Relaxed structures: LiBO2

Hydrostatic pressure was applied to LiBO2. The atoms and the lattice relaxed at each pressure.

LiBO2 (P21/c), relaxed in PBEsol (VASP):
{"group": "P2_1/c", "cell": {"a": 5.847, "b": 4.368, "c": 6.404, "beta": 115.16}, "sites": [["B", "4e", 0.1247, 0.1767, 0.7726], ["Li", "4e", 0.4335, 0.7131, 0.8441], ["O", "4e", 0.085, 0.643, 0.2589], ["O", "4e", 0.3561, 0.2229, 0.3172]]}

LiBO2 (P21/c), relaxed in PW91 (SIESTA):
{"group": "P2_1/c", "cell": {"a": 5.836, "b": 4.398, "c": 6.543, "beta": 112.24}, "sites": [["B", "4e", 0.1246, 0.1827, 0.7754], ["Li", "4e", 0.4353, 0.721, 0.8494], ["O", "4e", 0.0869, 0.6373, 0.265], ["O", "4e", 0.3577, 0.2192, 0.3247]]}

LiBO2 (P21/c), at 2 GPa, relaxed in PBEsol (VASP):
{"group": "P2_1/c", "cell": {"a": 5.919, "b": 4.353, "c": 6.155, "beta": 118.3}, "sites": [["B", "4e", 0.123, 0.1753, 0.7689], ["Li", "4e", 0.4264, 0.7107, 0.8341], ["O", "4e", 0.0845, 0.6453, 0.2586], ["O", "4e", 0.3505, 0.2234, 0.3056]]}

LiBO2 (P21/c), at 2 GPa, relaxed in PW91 (SIESTA):
{"group": "P2_1/c", "cell": {"a": 6.006, "b": 4.376, "c": 6.199, "beta": 118.62}, "sites": [["B", "4e", 0.1219, 0.1754, 0.7687], ["Li", "4e", 0.4246, 0.7151, 0.8305], ["O", "4e", 0.0859, 0.6457, 0.2641], ["O", "4e", 0.3483, 0.2252, 0.3043]]}

LiBO2 (P21/c), at 4 GPa, relaxed in PBEsol (VASP):
{"group": "P2_1/c", "cell": {"a": 5.955, "b": 4.339, "c": 5.973, "beta": 120.07}, "sites": [["B", "4e", 0.1224, 0.1747, 0.7679], ["Li", "4e", 0.4207, 0.7095, 0.8255], ["O", "4e", 0.0859, 0.6465, 0.2629], ["O", "4e", 0.3468, 0.2236, 0.2989]]}

LiBO2 (P21/c), at 4 GPa, relaxed in PW91 (SIESTA):
{"group": "P2_1/c", "cell": {"a": 5.959, "b": 4.357, "c": 6.003, "beta": 119.17}, "sites": [["B", "4e", 0.1218, 0.6738, 0.8529], ["Li", "4e", 0.4166, 0.2133, 0.0987], ["O", "4e", 0.0886, 0.148, 0.3167], ["O", "4e", 0.3445, 0.7271, 0.5465]]}

LiBO2 (P21/c), at 6 GPa, relaxed in PBEsol (VASP):
{"group": "P2_1/c", "cell": {"a": 5.722, "b": 4.323, "c": 5.797, "beta": 117.12}, "sites": [["B", "4e", 0.123, 0.6725, 0.8529], ["Li", "4e", 0.4116, 0.207, 0.101], ["O", "4e", 0.0897, 0.1494, 0.3157], ["O", "4e", 0.3433, 0.7269, 0.5493]]}

LiBO2 (P21/c), at 6 GPa, relaxed in PW91 (SIESTA):
{"group": "P2_1/c", "cell": {"a": 5.731, "b": 4.331, "c": 5.834, "beta": 116.23}, "sites": [["B", "4e", 0.1229, 0.6706, 0.8511], ["Li", "4e", 0.4063, 0.211, 0.105], ["O", "4e", 0.0932, 0.1521, 0.3079], ["O", "4e", 0.3413, 0.7317, 0.5476]]}
